Relaxed structures: Mg6HgSe3Te4

In Mg6HgSe3Te4, every Hg atom was replaced by Be or Zn. Each began in the structure of Mg6HgSe3Te4, and the atoms and the lattice relaxed within its symmetry.

Mg6HgSe3Te4 (R3m), relaxed in HSE06 (our DFT code):
{"group": "R3m", "cell": {"a": 4.43, "c": 76.009}, "sites": [["Hg", "3a", 0, 0, 0.2898], ["Mg", "3a", 0, 0, 0.0006], ["Mg", "3a", 0, 0, 0.1447], ["Mg", "3a", 0, 0, 0.4277], ["Mg", "3a", 0, 0, 0.5717], ["Mg", "3a", 0, 0, 0.7107], ["Mg", "3a", 0, 0, 0.8547], ["Se", "3a", 0, 0, 0.0346], ["Se", "3a", 0, 0, 0.1786], ["Se", "3a", 0, 0, 0.3249], ["Te", "3a", 0, 0, 0.4645], ["Te", "3a", 0, 0, 0.6085], ["Te", "3a", 0, 0, 0.7475], ["Te", "3a", 0, 0, 0.8916]]}

Mg6HgSe3Te4 (R3m), relaxed in LDA (CP2K):
{"group": "R3m", "cell": {"a": 4.402, "c": 75.368}, "sites": [["Hg", "3a", 0, 0, 0.2898], ["Mg", "3a", 0, 0, 0.0004], ["Mg", "3a", 0, 0, 0.1447], ["Mg", "3a", 0, 0, 0.4276], ["Mg", "3a", 0, 0, 0.5719], ["Mg", "3a", 0, 0, 0.7106], ["Mg", "3a", 0, 0, 0.8548], ["Se", "3a", 0, 0, 0.0345], ["Se", "3a", 0, 0, 0.1787], ["Se", "3a", 0, 0, 0.3248], ["Te", "3a", 0, 0, 0.4644], ["Te", "3a", 0, 0, 0.6088], ["Te", "3a", 0, 0, 0.7475], ["Te", "3a", 0, 0, 0.8917]]}

Mg6HgSe3Te4 (R3m), relaxed in AM05 (SIESTA):
{"group": "R3m", "cell": {"a": 4.443, "c": 75.96}, "sites": [["Hg", "3a", 0, 0, 0.7104], ["Mg", "3a", 0, 0, 0.1448], ["Mg", "3a", 0, 0, 0.2896], ["Mg", "3a", 0, 0, 0.4278], ["Mg", "3a", 0, 0, 0.5725], ["Mg", "3a", 0, 0, 0.8554], ["Mg", "3a", 0, 0, 0], ["Se", "3a", 0, 0, 0.6754], ["Se", "3a", 0, 0, 0.8211], ["Se", "3a", 0, 0, 0.9658], ["Te", "3a", 0, 0, 0.1079], ["Te", "3a", 0, 0, 0.2527], ["Te", "3a", 0, 0, 0.3909], ["Te", "3a", 0, 0, 0.5356]]}

Mg6BeSe3Te4 (R3m), relaxed in PBEsol (our DFT code):
{"group": "R3m", "cell": {"a": 4.302, "c": 74.747}, "sites": [["Be", "3a", 0, 0, 0.7099], ["Mg", "3a", 0, 0, 0.0034], ["Mg", "3a", 0, 0, 0.1426], ["Mg", "3a", 0, 0, 0.2917], ["Mg", "3a", 0, 0, 0.4238], ["Mg", "3a", 0, 0, 0.5729], ["Mg", "3a", 0, 0, 0.8541], ["Se", "3a", 0, 0, 0.6804], ["Se", "3a", 0, 0, 0.8198], ["Se", "3a", 0, 0, 0.969], ["Te", "3a", 0, 0, 0.1055], ["Te", "3a", 0, 0, 0.2546], ["Te", "3a", 0, 0, 0.3864], ["Te", "3a", 0, 0, 0.5359]]}

Mg6BeSe3Te4 (R3m), relaxed in r2SCAN (our DFT code):
{"group": "R3m", "cell": {"a": 4.325, "c": 74.902}, "sites": [["Be", "3a", 0, 0, 0.7098], ["Mg", "3a", 0, 0, 0.0032], ["Mg", "3a", 0, 0, 0.1427], ["Mg", "3a", 0, 0, 0.2916], ["Mg", "3a", 0, 0, 0.4241], ["Mg", "3a", 0, 0, 0.5729], ["Mg", "3a", 0, 0, 0.8543], ["Se", "3a", 0, 0, 0.6801], ["Se", "3a", 0, 0, 0.82], ["Se", "3a", 0, 0, 0.9688], ["Te", "3a", 0, 0, 0.1056], ["Te", "3a", 0, 0, 0.2544], ["Te", "3a", 0, 0, 0.3867], ["Te", "3a", 0, 0, 0.5358]]}

Mg6ZnSe3Te4 (R3m), relaxed in PBEsol (our DFT code):
{"group": "R3m", "cell": {"a": 4.357, "c": 75.1}, "sites": [["Mg", "3a", 0, 0, 0.1454], ["Mg", "3a", 0, 0, 0.4273], ["Mg", "3a", 0, 0, 0.5742], ["Mg", "3a", 0, 0, 0.7093], ["Mg", "3a", 0, 0, 0.8562], ["Mg", "3a", 0, 0, 0.9984], ["Se", "3a", 0, 0, 0.0327], ["Se", "3a", 0, 0, 0.1796], ["Se", "3a", 0, 0, 0.3221], ["Te", "3a", 0, 0, 0.4644], ["Te", "3a", 0, 0, 0.6114], ["Te", "3a", 0, 0, 0.7464], ["Te", "3a", 0, 0, 0.8932], ["Zn", "3a", 0, 0, 0.2895]]}

Mg6ZnSe3Te4 (R3m), relaxed in r2SCAN (our DFT code):
{"group": "R3m", "cell": {"a": 4.376, "c": 75.35}, "sites": [["Mg", "3a", 0, 0, 0.0014], ["Mg", "3a", 0, 0, 0.1439], ["Mg", "3a", 0, 0, 0.2906], ["Mg", "3a", 0, 0, 0.426], ["Mg", "3a", 0, 0, 0.5727], ["Mg", "3a", 0, 0, 0.8547], ["Se", "3a", 0, 0, 0.6778], ["Se", "3a", 0, 0, 0.8205], ["Se", "3a", 0, 0, 0.9672], ["Te", "3a", 0, 0, 0.1068], ["Te", "3a", 0, 0, 0.2535], ["Te", "3a", 0, 0, 0.3888], ["Te", "3a", 0, 0, 0.5356], ["Zn", "3a", 0, 0, 0.7105]]}

Mg6ZnSe3Te4 (R3m), relaxed in AM05 (SIESTA):
{"group": "R3m", "cell": {"a": 4.392, "c": 75.468}, "sites": [["Mg", "3a", 0, 0, 0.0019], ["Mg", "3a", 0, 0, 0.1435], ["Mg", "3a", 0, 0, 0.2907], ["Mg", "3a", 0, 0, 0.4256], ["Mg", "3a", 0, 0, 0.5728], ["Mg", "3a", 0, 0, 0.8548], ["Se", "3a", 0, 0, 0.6782], ["Se", "3a", 0, 0, 0.8203], ["Se", "3a", 0, 0, 0.9675], ["Te", "3a", 0, 0, 0.1064], ["Te", "3a", 0, 0, 0.2536], ["Te", "3a", 0, 0, 0.3884], ["Te", "3a", 0, 0, 0.5356], ["Zn", "3a", 0, 0, 0.7107]]}
